Relaxed structures: Cr3MnO8

In Cr3MnO8, a fraction x of the Cr atoms was replaced by Ti. Every composition used one cell of 12 atoms with 3 of these sites, and the atoms and the lattice relaxed.

Cr3MnO8 (Cm), spin-polarized, relaxed in r2SCAN+rVV10:
{"group": "Cm", "cell": {"a": 11.793, "b": 3.733, "c": 6.156, "beta": 107.69}, "sites": [["Cr", "2a", 0.0932, 0.5, 0.4077], ["Cr", "2a", 0.1874, 0.5, 0.9942], ["Cr", "2a", 0.3991, 0.5, 0.3989], ["Mn", "2a", 0.4926, 0.5, 0.9877], ["O", "2a", 0.024, 0.5, 0.0347], ["O", "2a", 0.0583, 0, 0.3491], ["O", "2a", 0.1511, 0, 0.9828], ["O", "2a", 0.1567, 0.5, 0.6908], ["O", "2a", 0.2291, 0.5, 0.3151], ["O", "2a", 0.3523, 0.5, 0.072], ["O", "2a", 0.4124, 0.5, 0.6935], ["O", "2a", 0.4308, 0, 0.397]]}

Cr3MnO8 (Cm), spin-polarized, relaxed in HSE06:
{"group": "Cm", "cell": {"a": 11.823, "b": 3.748, "c": 6.119, "beta": 107.79}, "sites": [["Cr", "2a", 0.0912, 0.5, 0.4079], ["Cr", "2a", 0.1858, 0.5, 0.9992], ["Cr", "2a", 0.4003, 0.5, 0.3954], ["Mn", "2a", 0.4936, 0.5, 0.9904], ["O", "2a", 0.0235, 0.5, 0.0321], ["O", "2a", 0.0585, 0, 0.3507], ["O", "2a", 0.1517, 0, 0.9878], ["O", "2a", 0.1536, 0.5, 0.6922], ["O", "2a", 0.2278, 0.5, 0.314], ["O", "2a", 0.3536, 0.5, 0.0708], ["O", "2a", 0.4165, 0.5, 0.6923], ["O", "2a", 0.4309, 0, 0.3907]]}

Cr3MnO8 (Cm), spin-polarized, relaxed in r2SCAN0:
{"group": "Cm", "cell": {"a": 11.77, "b": 3.732, "c": 6.096, "beta": 107.8}, "sites": [["Cr", "2a", 0.0904, 0.5, 0.4063], ["Cr", "2a", 0.186, 0.5, 0.9996], ["Cr", "2a", 0.4, 0.5, 0.3952], ["Mn", "2a", 0.4941, 0.5, 0.9923], ["O", "2a", 0.0233, 0.5, 0.0326], ["O", "2a", 0.0587, 0, 0.3498], ["O", "2a", 0.1524, 0.5, 0.6923], ["O", "2a", 0.1525, 0, 0.9897], ["O", "2a", 0.2278, 0.5, 0.3139], ["O", "2a", 0.3539, 0.5, 0.0693], ["O", "2a", 0.4188, 0.5, 0.694], ["O", "2a", 0.4292, 0, 0.3885]]}

TiCr2MnO8 (Cm), spin-polarized, relaxed in PBEsol:
{"group": "Cm", "cell": {"a": 11.879, "b": 3.733, "c": 6.212, "beta": 106.99}, "sites": [["Cr", "2a", 0.0894, 0.5, 0.4026], ["Cr", "2a", 0.1877, 0.5, 0.9837], ["Mn", "2a", 0.4939, 0.5, 0.9994], ["O", "2a", 0.0281, 0.5, 0.0422], ["O", "2a", 0.0558, 0, 0.3373], ["O", "2a", 0.1493, 0.5, 0.686], ["O", "2a", 0.1541, 0, 0.99], ["O", "2a", 0.228, 0.5, 0.3177], ["O", "2a", 0.3485, 0.5, 0.057], ["O", "2a", 0.4306, 0.5, 0.7072], ["O", "2a", 0.431, 0, 0.3939], ["Ti", "2a", 0.3906, 0.5, 0.4065]]}

TiCr2MnO8 (Cm), spin-polarized, relaxed in r2SCAN+rVV10:
{"group": "Cm", "cell": {"a": 11.865, "b": 3.738, "c": 6.224, "beta": 107.0}, "sites": [["Cr", "2a", 0.3142, 0, 0.016], ["Cr", "2a", 0.4107, 0, 0.5963], ["Mn", "2a", 0.0064, 0, 0.0011], ["O", "2a", 0.0688, 0.5, 0.6054], ["O", "2a", 0.0695, 0, 0.2937], ["O", "2a", 0.1494, 0, 0.9401], ["O", "2a", 0.2724, 0, 0.6836], ["O", "2a", 0.3449, 0.5, 0.0088], ["O", "2a", 0.35, 0, 0.315], ["O", "2a", 0.4431, 0.5, 0.6615], ["O", "2a", 0.4739, 0, 0.9599], ["Ti", "2a", 0.1098, 0, 0.5952]]}

TiCr2MnO8 (Cm), spin-polarized, relaxed in HSE06:
{"group": "Cm", "cell": {"a": 11.867, "b": 3.745, "c": 6.202, "beta": 107.26}, "sites": [["Cr", "2a", 0.0889, 0.5, 0.4037], ["Cr", "2a", 0.1845, 0.5, 0.9869], ["Mn", "2a", 0.4927, 0.5, 0.9998], ["O", "2a", 0.0249, 0.5, 0.0381], ["O", "2a", 0.0572, 0, 0.3411], ["O", "2a", 0.1515, 0.5, 0.6853], ["O", "2a", 0.1539, 0, 0.9921], ["O", "2a", 0.2274, 0.5, 0.3142], ["O", "2a", 0.3512, 0.5, 0.0603], ["O", "2a", 0.4303, 0.5, 0.7042], ["O", "2a", 0.4332, 0, 0.3933], ["Ti", "2a", 0.3913, 0.5, 0.4044]]}

TiCr2MnO8 (Cm), spin-polarized, relaxed in r2SCAN0:
{"group": "Cm", "cell": {"a": 11.815, "b": 3.733, "c": 6.18, "beta": 107.34}, "sites": [["Cr", "2a", 0.0885, 0.5, 0.402], ["Cr", "2a", 0.1845, 0.5, 0.9867], ["Mn", "2a", 0.4929, 0.5, 0.0008], ["O", "2a", 0.0244, 0.5, 0.0379], ["O", "2a", 0.0573, 0, 0.3415], ["O", "2a", 0.1513, 0.5, 0.686], ["O", "2a", 0.1544, 0, 0.9938], ["O", "2a", 0.2273, 0.5, 0.3138], ["O", "2a", 0.3511, 0.5, 0.0594], ["O", "2a", 0.4312, 0.5, 0.7047], ["O", "2a", 0.4324, 0, 0.3919], ["Ti", "2a", 0.3915, 0.5, 0.4049]]}

Ti2CrMnO8 (Cm), spin-polarized, relaxed in PBEsol:
{"group": "Cm", "cell": {"a": 12.008, "b": 3.719, "c": 6.328, "beta": 107.33}, "sites": [["Cr", "2a", 0.4101, 0, 0.6065], ["Mn", "2a", 0.0077, 0, 0.9986], ["O", "2a", 0.067, 0.5, 0.6008], ["O", "2a", 0.0709, 0, 0.2879], ["O", "2a", 0.1502, 0, 0.9418], ["O", "2a", 0.269, 0, 0.6766], ["O", "2a", 0.3467, 0, 0.3262], ["O", "2a", 0.3531, 0.5, 0.0165], ["O", "2a", 0.4459, 0.5, 0.6664], ["O", "2a", 0.4751, 0, 0.9514], ["Ti", "2a", 0.1084, 0, 0.5838], ["Ti", "2a", 0.309, 0, 0.0201]]}

Ti2CrMnO8 (Cm), spin-polarized, relaxed in HSE06:
{"group": "Cm", "cell": {"a": 11.915, "b": 3.761, "c": 6.308, "beta": 107.54}, "sites": [["Cr", "2a", 0.4129, 0, 0.6064], ["Mn", "2a", 0.0056, 0, 0.9943], ["O", "2a", 0.0671, 0.5, 0.6052], ["O", "2a", 0.0699, 0, 0.2897], ["O", "2a", 0.1509, 0, 0.9425], ["O", "2a", 0.2695, 0, 0.6783], ["O", "2a", 0.3457, 0, 0.3251], ["O", "2a", 0.3525, 0.5, 0.0134], ["O", "2a", 0.4452, 0.5, 0.6637], ["O", "2a", 0.4757, 0, 0.9537], ["Ti", "2a", 0.1085, 0, 0.5819], ["Ti", "2a", 0.3096, 0, 0.0224]]}

Ti3MnO8 (Cm), spin-polarized, relaxed in PBEsol:
{"group": "Cm", "cell": {"a": 12.07, "b": 3.724, "c": 6.422, "beta": 107.31}, "sites": [["Mn", "2a", 0.0096, 0, 0.0044], ["O", "2a", 0.0708, 0, 0.2902], ["O", "2a", 0.0709, 0.5, 0.5989], ["O", "2a", 0.1501, 0, 0.9421], ["O", "2a", 0.2675, 0, 0.6776], ["O", "2a", 0.3425, 0, 0.3157], ["O", "2a", 0.3536, 0.5, 0.014], ["O", "2a", 0.4471, 0.5, 0.6717], ["O", "2a", 0.4765, 0, 0.9618], ["Ti", "2a", 0.1077, 0, 0.5829], ["Ti", "2a", 0.3091, 0, 0.0175], ["Ti", "2a", 0.4075, 0, 0.5997]]}

Ti3MnO8 (Cm), spin-polarized, relaxed in r2SCAN+rVV10:
{"group": "Cm", "cell": {"a": 12.07, "b": 3.723, "c": 6.439, "beta": 107.42}, "sites": [["Mn", "2a", 0.0096, 0, 0.0038], ["O", "2a", 0.0708, 0.5, 0.5991], ["O", "2a", 0.072, 0, 0.2904], ["O", "2a", 0.1502, 0, 0.9411], ["O", "2a", 0.2678, 0, 0.6787], ["O", "2a", 0.3417, 0, 0.316], ["O", "2a", 0.3535, 0.5, 0.0144], ["O", "2a", 0.4466, 0.5, 0.6712], ["O", "2a", 0.4771, 0, 0.9629], ["Ti", "2a", 0.108, 0, 0.5813], ["Ti", "2a", 0.3088, 0, 0.0188], ["Ti", "2a", 0.407, 0, 0.5991]]}

Ti3MnO8 (Cm), spin-polarized, relaxed in HSE06:
{"group": "Cm", "cell": {"a": 12.059, "b": 3.721, "c": 6.425, "beta": 107.48}, "sites": [["Mn", "2a", 0.0091, 0, 0.0033], ["O", "2a", 0.07, 0.5, 0.5984], ["O", "2a", 0.0718, 0, 0.291], ["O", "2a", 0.1509, 0, 0.9423], ["O", "2a", 0.2675, 0, 0.6786], ["O", "2a", 0.3423, 0, 0.3164], ["O", "2a", 0.3541, 0.5, 0.0149], ["O", "2a", 0.4471, 0.5, 0.6716], ["O", "2a", 0.4768, 0, 0.9632], ["Ti", "2a", 0.1078, 0, 0.58], ["Ti", "2a", 0.3085, 0, 0.0185], ["Ti", "2a", 0.407, 0, 0.5984]]}

Ti3MnO8 (Cm), spin-polarized, relaxed in r2SCAN0:
{"group": "Cm", "cell": {"a": 12.011, "b": 3.706, "c": 6.4, "beta": 107.47}, "sites": [["Mn", "2a", 0.0091, 0, 0.003], ["O", "2a", 0.0702, 0.5, 0.599], ["O", "2a", 0.0717, 0, 0.2908], ["O", "2a", 0.1506, 0, 0.9414], ["O", "2a", 0.2677, 0, 0.679], ["O", "2a", 0.3421, 0, 0.3163], ["O", "2a", 0.354, 0.5, 0.0143], ["O", "2a", 0.447, 0.5, 0.6716], ["O", "2a", 0.4771, 0, 0.9636], ["Ti", "2a", 0.1079, 0, 0.5802], ["Ti", "2a", 0.3086, 0, 0.0186], ["Ti", "2a", 0.4069, 0, 0.5986]]}
